Relaxed structures: TiS2

In TiS2, every Ti atom was replaced by Zr, Sn or Hf. Each began in the structure of TiS2, and the atoms and the lattice relaxed within its symmetry.

TiS2 (P63/mmc), relaxed in LDA (GPAW):
{"group": "P6_3/mmc", "cell": {"a": 3.271, "c": 11.42}, "sites": [["S", "4f", "1/3", "2/3", 0.62], ["Ti", "2c", "1/3", "2/3", 0.25]]}

TiS2 (P63/mmc), relaxed in r2SCAN+rVV10 (VASP):
{"group": "P6_3/mmc", "cell": {"a": 3.337, "c": 12.187}, "sites": [["S", "4f", "1/3", "2/3", 0.6272], ["Ti", "2c", "1/3", "2/3", 0.25]]}

ZrS2 (P63/mmc), relaxed in r2SCAN+D3(BJ) (VASP):
{"group": "P6_3/mmc", "cell": {"a": 3.562, "c": 12.34}, "sites": [["S", "4f", "1/3", "2/3", 0.6235], ["Zr", "2c", "1/3", "2/3", 0.25]]}

ZrS2 (P63/mmc), relaxed in rev-vdW-DF2 (VASP):
{"group": "P6_3/mmc", "cell": {"a": 3.556, "c": 12.187}, "sites": [["S", "4f", "1/3", "2/3", 0.621], ["Zr", "2c", "1/3", "2/3", 0.25]]}

SnS2 (P63/mmc), unstable to distortion according to a learned potential, relaxed in r2SCAN+D3(BJ) (VASP) (doubtful: two programs disagree under rev-vdW-DF2):
{"group": "P6_3/mmc", "cell": {"a": 3.572, "c": 12.328}, "sites": [["S", "4f", "1/3", "2/3", 0.6203], ["Sn", "2c", "1/3", "2/3", 0.25]]}

SnS2 (P63/mmc), unstable to distortion according to a learned potential, relaxed in rev-vdW-DF2 (VASP) (doubtful: two programs disagree under rev-vdW-DF2):
{"group": "P6_3/mmc", "cell": {"a": 3.612, "c": 11.94}, "sites": [["S", "4f", "1/3", "2/3", 0.6144], ["Sn", "2c", "1/3", "2/3", 0.25]]}

HfS2 (P63/mmc), relaxed in r2SCAN+D3(BJ) (VASP):
{"group": "P6_3/mmc", "cell": {"a": 3.514, "c": 12.397}, "sites": [["Hf", "2c", "1/3", "2/3", 0.25], ["S", "4f", "1/3", "2/3", 0.6249]]}

HfS2 (P63/mmc), relaxed in LDA (GPAW):
{"group": "P6_3/mmc", "cell": {"a": 3.466, "c": 11.81}, "sites": [["Hf", "2c", "1/3", "2/3", 0.25], ["S", "4f", "1/3", "2/3", 0.619]]}

HfS2 (P63/mmc), relaxed in r2SCAN+rVV10 (VASP):
{"group": "P6_3/mmc", "cell": {"a": 3.518, "c": 12.432}, "sites": [["Hf", "2c", "1/3", "2/3", 0.25], ["S", "4f", "1/3", "2/3", 0.6251]]}

HfS2 (P63/mmc), held on the lattice of TiS2, relaxed in r2SCAN+D3(BJ) (VASP):
{"group": "P6_3/mmc", "cell": {"a": 3.331, "c": 12.013}, "sites": [["Hf", "2c", "1/3", "2/3", 0.25], ["S", "4f", "1/3", "2/3", 0.6177]]}

HfS2 (P63/mmc), held on the lattice of TiS2, relaxed in rev-vdW-DF2 (VASP):
{"group": "P6_3/mmc", "cell": {"a": 3.328, "c": 11.876}, "sites": [["Hf", "2c", "1/3", "2/3", 0.25], ["S", "4f", "1/3", "2/3", 0.6147]]}
